Relaxed structures: MoSiC2

In MoSiC2, one C atom in 24 (site 4 of 6) was replaced by B, N or P. All runs used one cell of 48 atoms, in which the atoms and the lattice relaxed.

MoSiC2 (P3m1), relaxed in PBEsol (Quantum ESPRESSO):
{"group": "P3m1", "cell": {"a": 3.088, "c": 16.663}, "sites": [["C", "1a", 0, 0, 0.0355], ["C", "1a", 0, 0, 0.7009], ["C", "1b", "1/3", "2/3", 0.2179], ["C", "1b", "1/3", "2/3", 0.5508], ["C", "1c", "2/3", "1/3", 0.3683], ["C", "1c", "2/3", "1/3", 0.8845], ["Mo", "1a", 0, 0, 0.1616], ["Mo", "1a", 0, 0, 0.8282], ["Mo", "1c", "2/3", "1/3", 0.4951], ["Si", "1b", "1/3", "2/3", 0.3341], ["Si", "1b", "1/3", "2/3", 0.6681], ["Si", "1c", "2/3", "1/3", 0.001]]}

B substituting for C (site 4 of 6) in MoSiC2 (P3m1), 1 in 24, relaxed in PBEsol (Quantum ESPRESSO):
{"group": "P3m1", "cell": {"a": 6.183, "c": 16.698}, "sites": [["B", "1a", 0, 0, 0.2108], ["C", "1a", 0, 0, 0.5526], ["C", "1b", "1/3", "2/3", 0.0339], ["C", "1b", "1/3", "2/3", 0.7015], ["C", "1c", "2/3", "1/3", 0.3686], ["C", "1c", "2/3", "1/3", 0.8848], ["C", "3d", 0.0117, 0.5058, 0.2195], ["C", "3d", 0.1658, 0.3316, 0.8839], ["C", "3d", 0.1673, 0.3345, 0.3696], ["C", "3d", 0.3321, 0.166, 0.0346], ["C", "3d", 0.3335, 0.1668, 0.7011], ["C", "3d", 0.5, 0.0001, 0.5512], ["Mo", "1b", "1/3", "2/3", 0.1606], ["Mo", "1b", "1/3", "2/3", 0.8284], ["Mo", "1c", "2/3", "1/3", 0.4956], ["Mo", "3d", 0.166, 0.3321, 0.4959], ["Mo", "3d", 0.3345, 0.1673, 0.828], ["Mo", "3d", 0.3569, 0.1784, 0.1598], ["Si", "1a", 0, 0, 0.3374], ["Si", "1a", 0, 0, 0.6686], ["Si", "1c", "2/3", "1/3", 0.0006], ["Si", "3d", 0, 0.5, 0.6683], ["Si", "3d", 0.0008, 0.5004, 0.3347], ["Si", "3d", 0.1669, 0.3338, 0.0003]]}

N substituting for C (site 4 of 6) in MoSiC2 (P3m1), 1 in 24, relaxed in PBEsol (Quantum ESPRESSO):
{"group": "P3m1", "cell": {"a": 6.162, "c": 16.674}, "sites": [["C", "1a", 0, 0, 0.5512], ["C", "1b", "1/3", "2/3", 0.0351], ["C", "1b", "1/3", "2/3", 0.7007], ["C", "1c", "2/3", "1/3", 0.3685], ["C", "1c", "2/3", "1/3", 0.8853], ["C", "3d", 0.0011, 0.5006, 0.5506], ["C", "3d", 0.0022, 0.5011, 0.218], ["C", "3d", 0.166, 0.3321, 0.8844], ["C", "3d", 0.1661, 0.3323, 0.3679], ["C", "3d", 0.3328, 0.1664, 0.0355], ["C", "3d", 0.3335, 0.1667, 0.7008], ["Mo", "1b", "1/3", "2/3", 0.1619], ["Mo", "1b", "1/3", "2/3", 0.8278], ["Mo", "1c", "2/3", "1/3", 0.4946], ["Mo", "3d", 0.166, 0.332, 0.4947], ["Mo", "3d", 0.3295, 0.1648, 0.161], ["Mo", "3d", 0.335, 0.1675, 0.828], ["N", "1a", 0, 0, 0.2249], ["Si", "1a", 0, 0, 0.3331], ["Si", "1a", 0, 0, 0.6681], ["Si", "1c", "2/3", "1/3", 0.0029], ["Si", "3d", 0.0001, 0.5, 0.6678], ["Si", "3d", 0.0006, 0.5003, 0.3339], ["Si", "3d", 0.1665, 0.333, 0.001]]}

P substituting for C (site 4 of 6) in MoSiC2 (P3m1), 1 in 24, relaxed in PBEsol (Quantum ESPRESSO):
{"group": "P3m1", "cell": {"a": 6.192, "c": 16.841}, "sites": [["C", "1a", 0, 0, 0.5561], ["C", "1b", "1/3", "2/3", 0.0346], ["C", "1b", "1/3", "2/3", 0.7008], ["C", "1c", "2/3", "1/3", 0.3693], ["C", "1c", "2/3", "1/3", 0.8798], ["C", "3d", 0.0131, 0.5066, 0.2206], ["C", "3d", 0.1686, 0.3372, 0.883], ["C", "3d", 0.1711, 0.3422, 0.3734], ["C", "3d", 0.3323, 0.1661, 0.0287], ["C", "3d", 0.3342, 0.1671, 0.7015], ["C", "3d", 0.5014, 0.0028, 0.5521], ["Mo", "1b", "1/3", "2/3", 0.1639], ["Mo", "1b", "1/3", "2/3", 0.8273], ["Mo", "1c", "2/3", "1/3", 0.4955], ["Mo", "3d", 0.1656, 0.3311, 0.4983], ["Mo", "3d", 0.3282, 0.1641, 0.8268], ["Mo", "3d", 0.3802, 0.1901, 0.1519], ["P", "1a", 0, 0, 0.2211], ["Si", "1a", 0, 0, 0.3574], ["Si", "1a", 0, 0, 0.6699], ["Si", "1c", "2/3", "1/3", 0.997], ["Si", "3d", 0.0002, 0.5001, 0.6682], ["Si", "3d", 0.001, 0.5005, 0.3339], ["Si", "3d", 0.1683, 0.3366, 0.999]]}
